Y3Cd2Ag (P4/mmm)

Y3Cd2Ag was derived from Y3Au2Ag (P4/mmm) by replacing Au by Cd.

Our DFT code relaxed the cell in r2SCAN, with our DFT code's soft PAW datasets, plane waves to 500 eV, Gaussian smearing of 0.1 eV. A copy was also relaxed with the hybrid HSE06 (our DFT code).

Computing times, on virtual CPUs of a shared AMD EPYC server
Method | k-points | One run
r2SCAN (our DFT code) | 11×11×4 | 53 s on 1 CPU
MS-PBEl (VASP) | 11×11×4 | not given
r2SCAN+D3(BJ)+SOC (our DFT code) | 11×11×4 | 49 s on 2 CPUs
HSE06 (our DFT code) | 9×9×3 | 33 s on 6 CPUs
HISS+SOC (our DFT code) | 9×9×3 | 78 s on 16 CPUs
One run is the wall time to compute the 6-atom cell from scratch, at fixed geometry with those k-points, plus any analysis of its bands, orbitals and charges, which differs between methods.

The plasma energy is the unscreened one, from the bands' slopes on the Fermi surface, which was sampled on a fine grid of its own, and not on the k-mesh. It is not the plasmon's energy, which is shifted by transitions between bands. Among metals that have been measured, Drude fits to optical data mostly come within 10% of such values for simple and noble metals. They are up to about 40% lower for transition metals and their compounds, and lower still for strongly correlated ones. The mean over directions is a root mean square. The resistivity is only the part that phonons cause in a perfect, ordered crystal, by the Boltzmann equation with harmonic phonons and no thermal expansion. In tests, half of 74 compounds measured 1.1 to 2 times r2SCAN's value, or 1.2 to 2.1 times PBEsol's, in part from their defects. A quarter measured more, carbides often several times as much, and a few about a third less than was computed. The mean over directions is the inverse of the mean conductivity, and is near a polycrystal's value. HSE06 tends to make a metal's bands too wide and its moments too large, so a GGA is often nearer to measurement.

Formation energy (eV/atom): r2SCAN gives −0.387, HSE06 gives −0.389
Volume per atom (Å³): r2SCAN gives 25.34, HSE06 gives 25.69
Resistivity from phonons at 300 K (mean over directions), in μΩ cm: r2SCAN gives 36.2
Drude plasma energy (mean over directions), in eV: r2SCAN gives 4.01

It has no band gap in r2SCAN, and the states at the Fermi level are mainly Y d. It has none in HSE06 or HISS+SOC either. PBEsol in our DFT code disagrees on the resistivity from phonons at 300 K (mean over directions), giving 50.1 μΩ cm. Local-orbital LDA in the program SIESTA disagrees on the volume per atom, giving 23.02 Å³.

At 0 K, r2SCAN finds no imaginary vibration in a supercell of 192 atoms.

The crystal is tetragonal (P4/mmm). Its primitive cell in extended XYZ format, in Å:
6
Lattice="3.6842 0 0 0 3.6842 0 0 0 11.2003" pbc="T T T"
Y 0 0 0
Y 0 0 3.818
Y 0 0 7.382
Ag 1.842 1.842 5.6
Cd 1.842 1.842 1.884
Cd 1.842 1.842 9.317